Computed properties of Ti6CN5 (P-3m1)

This crystal was built from Hf6CN5 (P-3m1; itself made from HfN by substitution) by replacing Hf by Ti.

We optimised the atoms and lattice with plane-wave PBE in VASP, keeping the symmetry. For comparison we relaxed it with the machine-learned potential PET-MAD-S 1.6.

Computing times, on virtual CPUs of a shared server
Method | k-points | One run
PBE (VASP) | 10×10×2 | 3.2 min on 1 CPU
PET-MAD-S 1.6 | n/a | under 1 s on 1 CPU
One run is the wall time to compute the 12-atom cell from scratch, at fixed geometry with those k-points, plus any analysis of its bands, orbitals and charges, which differs between methods.

The formation energy's elemental references include diamond-cubic C. The density of states is a broadened average over interpolated bands, and can be 20% or more from the value at the Fermi level itself.

The crystal is trigonal (P-3m1). Its primitive cell in extended XYZ format, in Å:
12
Lattice="3.0135 0 0 -1.5067 2.6098 0 0 0 14.782" pbc="T T T"
C 0 0 7.391
N 1.507 0.87 4.886
N 0 1.74 2.45
N 0 0 0
N 1.507 0.87 12.332
N 0 1.74 9.896
Ti 0 1.74 6.165
Ti 0 0 3.67
Ti 1.507 0.87 1.232
Ti 0 1.74 13.549
Ti 0 0 11.112
Ti 1.507 0.87 8.617

At 0 K, PET-MAD-S 1.6 finds no imaginary vibration in a supercell of 48 atoms.

Property | PBE | PET-MAD-S 1.6
Formation energy (eV/atom) | −1.609 | −1.851
Volume per atom (Å³) | 9.69 | 9.67
Bulk modulus (GPa) | n/a | 252
Density of states within 0.4 eV of E_F (states/eV per atom) | 0.39 | n/a

It has no band gap in PBE, and the states at the Fermi level are mainly Ti d.